Crystal record: CaMg3CuSe5 (Imm2)

CaMg3CuSe5 was built from Mg4CuO5 (Immm) by replacing O by Se, then replacing 25% of the Mg by Ca in an ordered pattern.

The geometry is from r2SCAN (VASP, 500 eV cutoff) under symmetry constraints. Single-point runs followed with the hybrid HSE06 (VASP). Values from PBEsol (GPAW) and the machine-learned potential PET-MAD-S 1.6 follow a separate relaxation.

Computing times, on virtual CPUs of a shared Intel Xeon server
Method | k-points | One run
r2SCAN (VASP) | 8×8×8 | not given
PBEsol (GPAW) | 8×8×8 | 7.4 min on 8 CPUs
TASK (VASP) | 8×8×8 | not given
HSE06 (VASP) | 8×8×8 | not given
PET-MAD-S 1.6 | n/a | under 1 s on 1 CPU
PBEsol+DMFT (w2dynamics) | 10×10×10 | not given
One run is the wall time to compute the 10-atom cell from scratch, at fixed geometry with those k-points, plus any analysis of its bands, orbitals and charges, which differs between methods. HSE06 (VASP) takes its exact exchange from every second k-point along each axis. DMFT's k-points and times are for primitive cells, which can have fewer atoms, and one run covers its bands and all the iterations of its loop.

A machine-learned potential finds that this structure, once disturbed, distorts and gains at least 17 meV per atom. HSE06 tends to make a metal's bands too wide and its moments too large, so a GGA is often nearer to measurement. The density of states is a broadened average over interpolated bands, and can be 20% or more from the value at the Fermi level itself.

Method | Formation energy (eV/atom) | Volume per atom (Å³) | Density of states within 0.4 eV of E_F (states/eV per atom)
r2SCAN | −1.270 | 20.94 | 0.36
HSE06 | n/a | n/a | 0.21
PBEsol | −1.094 | 20.53 | 0.36
PET-MAD-S 1.6 | −1.281 | 21.03 | n/a

It has no band gap in r2SCAN, and the states at the Fermi level are mainly Se p and Cu d. It has none in HSE06 either. Dynamical mean-field theory (PBEsol+DMFT in w2dynamics; U = 9.4 eV and J = 0.98 eV on Cu d; a static U of 3 eV on Se p) describes the paramagnet at 600 K. Such results depend on U and J, and some true Mott insulators stay metals. The paramagnet is a Fermi liquid. It has a mass enhancement of 1.0 and no large unscreened d moment.

At 0 K, PET-MAD-S 1.6 finds a vibration that is very soft or unstable.

The crystal is orthorhombic (Imm2). Its primitive cell in POSCAR format:
CaMg3CuSe5
1.0
-3.8734 0 0
0 5.5347 0
1.9367 -2.7674 -9.7683
Se Ca Mg Cu
5 1 3 1
Direct
0.9988 0.4988 0.9977
0.4153 0.9153 0.8305
0.596 0.096 0.192
0.1919 0.6919 0.3837
0.8002 0.3002 0.6003
0.8022 0.8022 0.6043
0.1958 0.1958 0.3916
0.5959 0.5959 0.1919
0.4028 0.4028 0.8056
0.0012 0.0012 0.0023